Relaxed structures: FeGe2

In FeGe2, one Ge atom in 16 was replaced by Co, Cu or Pb. All runs used one cell of 24 atoms, in which the atoms and the lattice relaxed.

Co substituting for Ge in FeGe2 (I4/mcm), 1 in 16, spin-polarized, relaxed in r2SCAN:
{"group": "Imm2", "cell": {"a": 8.433, "b": 9.731, "c": 8.337}, "sites": [["Co", "2b", 0, 0.5, 0.1539], ["Fe", "8e", 0.2417, 0.1259, 0.754], ["Fe", "8e", 0.2491, 0.1243, 0.2468], ["Ge", "2a", 0, 0, 0.1558], ["Ge", "2a", 0, 0, 0.8533], ["Ge", "2b", 0, 0.5, 0.8435], ["Ge", "4c", 0.1539, 0.5, 0.4954], ["Ge", "4c", 0.1564, 0, 0.5025], ["Ge", "4d", 0, 0.2533, 0.6503], ["Ge", "4d", 0, 0.2623, 0.3368], ["Ge", "8e", 0.1536, 0.2661, 0.005]]}

Co substituting for Ge in FeGe2 (I4/mcm), 1 in 16, spin-polarized, relaxed in PBEsol:
{"group": "Imm2", "cell": {"a": 8.28, "b": 9.667, "c": 8.141}, "sites": [["Co", "2b", 0, 0.5, 0.1677], ["Fe", "8e", 0.2409, 0.1266, 0.7518], ["Fe", "8e", 0.2493, 0.3755, 0.7477], ["Ge", "2a", 0, 0, 0.1586], ["Ge", "2a", 0, 0, 0.8486], ["Ge", "2b", 0, 0.5, 0.8558], ["Ge", "4c", 0.1572, 0.5, 0.4941], ["Ge", "4c", 0.1607, 0, 0.5016], ["Ge", "4d", 0, 0.2534, 0.6509], ["Ge", "4d", 0, 0.2627, 0.3325], ["Ge", "8e", 0.1544, 0.2598, 0.0033]]}

Cu substituting for Ge in FeGe2 (I4/mcm), 1 in 16, spin-polarized, relaxed in r2SCAN:
{"group": "Imm2", "cell": {"a": 8.433, "b": 9.749, "c": 8.346}, "sites": [["Cu", "2b", 0, 0.5, 0.1735], ["Fe", "8e", 0.2411, 0.1268, 0.753], ["Fe", "8e", 0.2495, 0.1247, 0.2482], ["Ge", "2a", 0, 0, 0.1566], ["Ge", "2a", 0, 0, 0.8517], ["Ge", "2b", 0, 0.5, 0.834], ["Ge", "4c", 0.1555, 0.5, 0.4941], ["Ge", "4c", 0.1567, 0, 0.5026], ["Ge", "4d", 0, 0.2504, 0.6491], ["Ge", "4d", 0, 0.2618, 0.3373], ["Ge", "8e", 0.1519, 0.2632, 0.0034]]}

Cu substituting for Ge in FeGe2 (I4/mcm), 1 in 16, spin-polarized, relaxed in PBEsol:
{"group": "Imm2", "cell": {"a": 8.284, "b": 9.666, "c": 8.182}, "sites": [["Cu", "2b", 0, 0.5, 0.1657], ["Fe", "8e", 0.2411, 0.1272, 0.7528], ["Fe", "8e", 0.2499, 0.1243, 0.2481], ["Ge", "2a", 0, 0, 0.1587], ["Ge", "2a", 0, 0, 0.8485], ["Ge", "2b", 0, 0.5, 0.8432], ["Ge", "4c", 0.1576, 0.5, 0.4947], ["Ge", "4c", 0.1598, 0, 0.5027], ["Ge", "4d", 0, 0.2509, 0.6518], ["Ge", "4d", 0, 0.2608, 0.3354], ["Ge", "8e", 0.1543, 0.2586, 0.0028]]}

Pb substituting for Ge in FeGe2 (I4/mcm), 1 in 16, spin-polarized, relaxed in r2SCAN:
{"group": "Imm2", "cell": {"a": 8.548, "b": 9.922, "c": 8.481}, "sites": [["Fe", "8e", 0.24, 0.128, 0.7537], ["Fe", "8e", 0.2494, 0.1247, 0.2501], ["Ge", "2a", 0, 0, 0.1553], ["Ge", "2a", 0, 0, 0.8486], ["Ge", "2b", 0, 0.5, 0.8197], ["Ge", "4c", 0.1523, 0, 0.4996], ["Ge", "4c", 0.1558, 0.5, 0.4981], ["Ge", "4d", 0, 0.2438, 0.3499], ["Ge", "4d", 0, 0.2495, 0.6551], ["Ge", "8e", 0.1554, 0.2457, 0.0019], ["Pb", "2b", 0, 0.5, 0.1478]]}

Pb substituting for Ge in FeGe2 (I4/mcm), 1 in 16, spin-polarized, relaxed in PBEsol:
{"group": "Imm2", "cell": {"a": 8.342, "b": 9.837, "c": 8.279}, "sites": [["Fe", "8e", 0.2404, 0.1287, 0.7542], ["Fe", "8e", 0.249, 0.1242, 0.2499], ["Ge", "2a", 0, 0, 0.1567], ["Ge", "2a", 0, 0, 0.8455], ["Ge", "2b", 0, 0.5, 0.819], ["Ge", "4c", 0.1545, 0, 0.5007], ["Ge", "4c", 0.1589, 0.5, 0.498], ["Ge", "4d", 0, 0.2446, 0.3472], ["Ge", "4d", 0, 0.2491, 0.6574], ["Ge", "8e", 0.1578, 0.2475, 0.0015], ["Pb", "2b", 0, 0.5, 0.15]]}
